Relaxed structures: BaGa4

In BaGa4, every Ba atom was replaced by Na, Ca or La. Each began in the structure of BaGa4, and the atoms and the lattice relaxed within its symmetry.

BaGa4 (I4/mmm), relaxed in LDA (GPAW):
{"group": "I4/mmm", "cell": {"a": 4.503, "c": 10.487}, "sites": [["Ba", "2a", 0, 0, 0], ["Ga", "4d", 0, 0.5, 0.25], ["Ga", "4e", 0, 0, 0.3785]]}

BaGa4 (I4/mmm), relaxed in r2SCAN+D3(BJ) (GPAW):
{"group": "I4/mmm", "cell": {"a": 4.552, "c": 10.681}, "sites": [["Ba", "2a", 0, 0, 0], ["Ga", "4d", 0, 0.5, 0.25], ["Ga", "4e", 0, 0, 0.3786]]}

BaGa4 (I4/mmm), relaxed in MS-B86bl (VASP):
{"group": "I4/mmm", "cell": {"a": 4.606, "c": 10.763}, "sites": [["Ba", "2a", 0, 0, 0], ["Ga", "4d", 0, 0.5, 0.25], ["Ga", "4e", 0, 0, 0.3765]]}

BaGa4 (I4/mmm), relaxed in vdW-DF (SIESTA):
{"group": "I4/mmm", "cell": {"a": 4.805, "c": 11.032}, "sites": [["Ba", "2a", 0, 0, 0], ["Ga", "4d", 0, 0.5, 0.25], ["Ga", "4e", 0, 0, 0.3778]]}

NaGa4 (I4/mmm), relaxed in PBEsol (our DFT code) (doubtful: two programs disagree under PBEsol):
{"group": "I4/mmm", "cell": {"a": 4.182, "c": 11.164}, "sites": [["Ga", "4d", 0, 0.5, 0.25], ["Ga", "4e", 0, 0, 0.3894], ["Na", "2a", 0, 0, 0]]}

NaGa4 (I4/mmm), relaxed in LDA (GPAW):
{"group": "I4/mmm", "cell": {"a": 4.143, "c": 11.094}, "sites": [["Ga", "4d", 0, 0.5, 0.25], ["Ga", "4e", 0, 0, 0.3897], ["Na", "2a", 0, 0, 0]]}

NaGa4 (I4/mmm), relaxed in MS-B86bl (VASP):
{"group": "I4/mmm", "cell": {"a": 4.238, "c": 11.209}, "sites": [["Ga", "4d", 0, 0.5, 0.25], ["Ga", "4e", 0, 0, 0.3885], ["Na", "2a", 0, 0, 0]]}

NaGa4 (I4/mmm), relaxed in HSE06 (our DFT code):
{"group": "I4/mmm", "cell": {"a": 4.22, "c": 11.263}, "sites": [["Ga", "4d", 0, 0.5, 0.25], ["Ga", "4e", 0, 0, 0.3898], ["Na", "2a", 0, 0, 0]]}

NaGa4 (I4/mmm), relaxed in vdW-DF (SIESTA):
{"group": "I4/mmm", "cell": {"a": 4.459, "c": 11.568}, "sites": [["Ga", "4d", 0, 0.5, 0.25], ["Ga", "4e", 0, 0, 0.3882], ["Na", "2a", 0, 0, 0]]}

CaGa4 (I4/mmm), relaxed in LDA (GPAW):
{"group": "I4/mmm", "cell": {"a": 4.263, "c": 10.526}, "sites": [["Ca", "2a", 0, 0, 0], ["Ga", "4d", 0, 0.5, 0.25], ["Ga", "4e", 0, 0, 0.3854]]}

CaGa4 (I4/mmm), relaxed in r2SCAN+D3(BJ) (GPAW):
{"group": "I4/mmm", "cell": {"a": 4.305, "c": 10.608}, "sites": [["Ca", "2a", 0, 0, 0], ["Ga", "4d", 0, 0.5, 0.25], ["Ga", "4e", 0, 0, 0.3852]]}

CaGa4 (I4/mmm), relaxed in MS-B86bl (VASP):
{"group": "I4/mmm", "cell": {"a": 4.379, "c": 10.703}, "sites": [["Ca", "2a", 0, 0, 0], ["Ga", "4d", 0, 0.5, 0.25], ["Ga", "4e", 0, 0, 0.3836]]}

CaGa4 (I4/mmm), relaxed in vdW-DF (SIESTA):
{"group": "I4/mmm", "cell": {"a": 4.52, "c": 10.99}, "sites": [["Ca", "2a", 0, 0, 0], ["Ga", "4d", 0, 0.5, 0.25], ["Ga", "4e", 0, 0, 0.3847]]}

LaGa4 (I4/mmm), relaxed in PBEsol (our DFT code):
{"group": "I4/mmm", "cell": {"a": 4.462, "c": 10.008}, "sites": [["Ga", "4d", 0, 0.5, 0.25], ["Ga", "4e", 0, 0, 0.3778], ["La", "2a", 0, 0, 0]]}

LaGa4 (I4/mmm), relaxed in LDA (GPAW):
{"group": "I4/mmm", "cell": {"a": 4.431, "c": 9.945}, "sites": [["Ga", "4d", 0, 0.5, 0.25], ["Ga", "4e", 0, 0, 0.378], ["La", "2a", 0, 0, 0]]}

LaGa4 (I4/mmm), relaxed in r2SCAN+D3(BJ) (GPAW):
{"group": "I4/mmm", "cell": {"a": 4.482, "c": 10.057}, "sites": [["Ga", "4d", 0, 0.5, 0.25], ["Ga", "4e", 0, 0, 0.3779], ["La", "2a", 0, 0, 0]]}

LaGa4 (I4/mmm), relaxed in MS-B86bl (VASP):
{"group": "I4/mmm", "cell": {"a": 4.539, "c": 10.03}, "sites": [["Ga", "4d", 0, 0.5, 0.25], ["Ga", "4e", 0, 0, 0.3764], ["La", "2a", 0, 0, 0]]}

LaGa4 (I4/mmm), relaxed in HSE06 (our DFT code):
{"group": "I4/mmm", "cell": {"a": 4.476, "c": 10.278}, "sites": [["Ga", "4d", 0, 0.5, 0.25], ["Ga", "4e", 0, 0, 0.3796], ["La", "2a", 0, 0, 0]]}

LaGa4 (I4/mmm), relaxed in vdW-DF (SIESTA):
{"group": "I4/mmm", "cell": {"a": 4.685, "c": 10.335}, "sites": [["Ga", "4d", 0, 0.5, 0.25], ["Ga", "4e", 0, 0, 0.3767], ["La", "2a", 0, 0, 0]]}

CaGa4 (I4/mmm), held on the lattice of BaGa4, relaxed in r2SCAN (our DFT code):
{"group": "I4/mmm", "cell": {"a": 4.571, "c": 10.705}, "sites": [["Ca", "2a", 0, 0, 0], ["Ga", "4d", 0, 0.5, 0.25], ["Ga", "4e", 0, 0, 0.382]]}

CaGa4 (I4/mmm), held on the lattice of BaGa4, relaxed in PBEsol (our DFT code):
{"group": "I4/mmm", "cell": {"a": 4.538, "c": 10.556}, "sites": [["Ca", "2a", 0, 0, 0], ["Ga", "4d", 0, 0.5, 0.25], ["Ga", "4e", 0, 0, 0.3817]]}

CaGa4 (I4/mmm), held on the lattice of BaGa4, relaxed in LDA (GPAW):
{"group": "I4/mmm", "cell": {"a": 4.503, "c": 10.487}, "sites": [["Ca", "2a", 0, 0, 0], ["Ga", "4d", 0, 0.5, 0.25], ["Ga", "4e", 0, 0, 0.3817]]}

CaGa4 (I4/mmm), held on the lattice of BaGa4, relaxed in r2SCAN+D3(BJ) (GPAW):
{"group": "I4/mmm", "cell": {"a": 4.552, "c": 10.681}, "sites": [["Ca", "2a", 0, 0, 0], ["Ga", "4d", 0, 0.5, 0.25], ["Ga", "4e", 0, 0, 0.3822]]}

CaGa4 (I4/mmm), held on the lattice of BaGa4, relaxed in MS-B86bl (VASP):
{"group": "I4/mmm", "cell": {"a": 4.606, "c": 10.765}, "sites": [["Ca", "2a", 0, 0, 0], ["Ga", "4d", 0, 0.5, 0.25], ["Ga", "4e", 0, 0, 0.3806]]}

CaGa4 (I4/mmm), held on the lattice of BaGa4, relaxed in HSE06 (our DFT code):
{"group": "I4/mmm", "cell": {"a": 4.579, "c": 10.786}, "sites": [["Ca", "2a", 0, 0, 0], ["Ga", "4d", 0, 0.5, 0.25], ["Ga", "4e", 0, 0, 0.3827]]}

CaGa4 (I4/mmm), held on the lattice of BaGa4, relaxed in vdW-DF (SIESTA):
{"group": "I4/mmm", "cell": {"a": 4.804, "c": 11.033}, "sites": [["Ca", "2a", 0, 0, 0], ["Ga", "4d", 0, 0.5, 0.25], ["Ga", "4e", 0, 0, 0.3815]]}
